Orthorhombic Mg2HgS2Te from first principles

Mg2HgS2Te was modelled from Mg2ZnS2Se (Cmc21) by replacing Se by Te, then replacing Zn by Hg.

We optimised the atoms and lattice with plane-wave HSE06 in VASP, keeping the symmetry. For comparison we relaxed it with r2SCAN (VASP) and the machine-learned potential PET-OMat-S.

Computing times, on virtual CPUs of a shared AMD EPYC server
Method | k-points | One run
HSE06 (VASP) | 3×3×3 | not given
r2SCAN (VASP) | 4×4×4 | not given
GLLB-SC (GPAW) | 4×4×4 | 6 min on 2 CPUs
HLE17 (VASP) | 4×4×4 | not given
CAM-B3LYP (VASP) | 2×2×2 | not given
PET-OMat-S | n/a | under 1 s on 1 CPU
One run is the wall time to compute the 12-atom cell from scratch, at fixed geometry with those k-points, plus any analysis of its bands, orbitals and charges, which differs between methods. Semilocal runs correct the energies, forces and stresses of HSE06 (VASP) for a coarse k-mesh, and a single run's time leaves them out.

Spin-orbit coupling is left out of the properties listed below, though the crystal holds Hg and Te. The formation energy's elemental references include the S8 molecule. The HSE06 k-mesh is coarse, which can put its gap about 0.05 eV off.

The crystal is orthorhombic, Cmc21 (No. 36), with a = 12.755 Å, b = 7.283 Å, c = 6.884 Å. Its sites are Mg 8b (0.3147, 0.350, 0.008); S 8b (0.3233, 0.342, 0.365); Hg 4a (0, 0.689, 0.472); Te 4a (0, 0.314, 0.379). Mg has 3 S at 2.45 to 2.46 and 1 Te at 2.80 Å; Hg has 2 S at 2.62 and 2 Te at 2.80 to 2.81 Å.

At 0 K, PET-OMat-S finds no imaginary vibration in a supercell of 24 atoms.

Property | Method and value
Band gap (eV) | HSE06 gives 2.48, r2SCAN gives 2.02
Formation energy (eV/atom) | HSE06 gives −1.005, r2SCAN gives −1.046, PET-OMat-S gives −0.882
Volume per atom (Å³) | HSE06 gives 26.65, r2SCAN gives 26.68, PET-OMat-S gives 27.38
Bulk modulus (GPa) | PET-OMat-S gives 45
Harmonic-mean electron mass (m_e) | r2SCAN gives 0.231
Harmonic-mean hole mass (m_e) | r2SCAN gives 0.50

In HSE06 the gap is direct; the valence edge is mainly Te p and S p. CAM-B3LYP typically makes a semiconductor's gap 2.5 eV too wide. The hybrid CAM-B3LYP in the program VASP disagrees on the band gap, giving 5.09 eV.